Relaxed structures: Ti6AlSiC4

A uniaxial stress strained Ti6AlSiC4 along [1-100]. Positive strain is tensile. Indices refer to the conventional cell of the ordered crystal (P-6m2). The atoms and the rest of the lattice relaxed, so that the only stress is the imposed one.

Ti6AlSiC4 (P-6m2), -1% uniaxial strain along [1-100], relaxed in PBE (Quantum ESPRESSO):
{"group": "Amm2", "cell": {"a": 18.216, "b": 3.082, "c": 5.275}, "sites": [["Al", "2a", 0, 0, 0.0023], ["C", "4c", 0.185, 0, 0.3333], ["C", "4c", 0.3266, 0, 0.6665], ["Si", "2b", 0.5, 0, 0.9981], ["Ti", "4c", 0.1257, 0, 0.6672], ["Ti", "4c", 0.2566, 0, 0], ["Ti", "4c", 0.3874, 0, 0.3328]]}

Ti6AlSiC4 (P-6m2), +1% uniaxial strain along [1-100], relaxed in PBE (Quantum ESPRESSO):
{"group": "Amm2", "cell": {"a": 18.139, "b": 3.071, "c": 5.382}, "sites": [["Al", "2a", 0, 0, 0.002], ["C", "4c", 0.185, 0, 0.6666], ["C", "4c", 0.3268, 0, 0.3333], ["Si", "2b", 0.5, 0, 0.9983], ["Ti", "4c", 0.1259, 0, 0.3337], ["Ti", "4c", 0.2566, 0, 0], ["Ti", "4c", 0.3874, 0, 0.6663]]}

Ti6AlSiC4 (P-6m2), +2% uniaxial strain along [1-100], relaxed in PBE (Quantum ESPRESSO):
{"group": "Amm2", "cell": {"a": 18.1, "b": 3.066, "c": 5.435}, "sites": [["Al", "2a", 0, 0, 0.0037], ["C", "4c", 0.185, 0, 0.6664], ["C", "4c", 0.3269, 0, 0.3334], ["Si", "2b", 0.5, 0, 0.997], ["Ti", "4c", 0.1259, 0, 0.3339], ["Ti", "4c", 0.2567, 0, 0], ["Ti", "4c", 0.3874, 0, 0.6661]]}

Ti6AlSiC4 (P-6m2), +2% uniaxial strain along [1-100], other dimensions held, relaxed in PBE (Quantum ESPRESSO):
{"group": "Amm2", "cell": {"a": 18.178, "b": 3.076, "c": 5.435}, "sites": [["Al", "2a", 0, 0, 0.0029], ["C", "4c", 0.1852, 0, 0.6664], ["C", "4c", 0.3269, 0, 0.3334], ["Si", "2b", 0.5, 0, 0.9976], ["Ti", "4c", 0.1264, 0, 0.3337], ["Ti", "4c", 0.2568, 0, 0], ["Ti", "4c", 0.3872, 0, 0.6662]]}
